Relaxed structures: EuAu2Ge2

One point defect at a time was put into EuAu2Ge2: Ge vacancy; Eu vacancy. The perfect cell has 25 atoms. Its lattice was held, and the atoms relaxed.

A neutral Ge vacancy in EuAu2Ge2 (I4/mmm), 25-atom cell, spin-polarized, relaxed in PBEsol:
{"group": "I4", "cell": {"a": 9.882, "c": 10.34}, "sites": [["Au", "4b", 0, 0.5, 0.4466], ["Au", "8c", 0.0864, 0.1893, 0.4586], ["Au", "8c", 0.088, 0.1835, 0.938], ["Eu", "2a", 0, 0, 0.1987], ["Eu", "8c", 0.1011, 0.6935, 0.6986], ["Ge", "2a", 0, 0, 0.6329], ["Ge", "8c", 0.1062, 0.7013, 0.0748], ["Ge", "8c", 0.1113, 0.7019, 0.3193]]}

A neutral Eu vacancy in EuAu2Ge2 (I4/mmm), 25-atom cell, spin-polarized, relaxed in PBEsol:
{"group": "I4/m", "cell": {"a": 9.882, "c": 10.34}, "sites": [["Au", "4d", 0, 0.5, 0.25], ["Au", "16i", 0.1015, 0.2018, 0.2555], ["Eu", "8h", 0.1029, 0.6986, 0.5], ["Ge", "4e", 0, 0, 0.3817], ["Ge", "16i", 0.0961, 0.7041, 0.1188]]}
